Relaxed structures: AgCd

In AgCd, every Cd atom was replaced by Sc, Zn or Hg. Each began in the structure of AgCd, and the atoms and the lattice relaxed within its symmetry.

AgHg (Pm-3m), unstable to distortion according to a learned potential, relaxed in PBEsol (VASP):
{"group": "Pm-3m", "cell": {"a": 3.353}, "sites": [["Ag", "1a", 0, 0, 0], ["Hg", "1b", 0.5, 0.5, 0.5]]}

AgZn (Pm-3m), held on the lattice of AgCd, relaxed in PBEsol (VASP):
{"group": "Pm-3m", "cell": {"a": 3.311}, "sites": [["Ag", "1a", 0, 0, 0], ["Zn", "1b", 0.5, 0.5, 0.5]]}
